Crystal record: ScTaFe (Fmmm)

The starting structure is that of Zr2Ni (I4/mcm), with Zr replaced by equal parts of Sc and Ta and Ni replaced by Fe in one ordered arrangement.

We optimised the atoms and lattice with plane-wave PBEsol in GPAW, keeping the symmetry. For comparison we relaxed it with the machine-learned potential MACE-MPA-0.

Computing times, on virtual CPUs of a shared server
Method | k-points | One run
PBEsol (GPAW) | 9×9×9 | 4.7 min on 8 CPUs
MACE-MPA-0 | n/a | under 1 s on 1 CPU
One run is the wall time to compute the 6-atom cell from scratch, at fixed geometry with those k-points, plus any analysis of its bands, orbitals and charges, which differs between methods.

The density of states is a broadened average over interpolated bands, and can be 20% or more from the value at the Fermi level itself. The properties listed below are for a state with no moment on Fe.

Orthorhombic, Fmmm (No. 69), with a = 5.417 Å, b = 8.214 Å, c = 8.872 Å
Sc 8h (0, 0.177, 0)
Fe 8f (1/4, 1/4, 1/4)
Ta 8i (0, 0, 0.323)

Formation energy (eV/atom): PBEsol gives −0.109, MACE-MPA-0 gives −0.069
Volume per atom (Å³): PBEsol gives 16.45, MACE-MPA-0 gives 16.59
Bulk modulus (GPa): MACE-MPA-0 gives 130
Density of states at E_F (states/eV per atom): PBEsol gives 1.09

It has no band gap in PBEsol, and the states at the Fermi level are mainly Fe d and Ta d.

At 0 K, MACE-MPA-0 finds no imaginary vibration in a supercell of 48 atoms.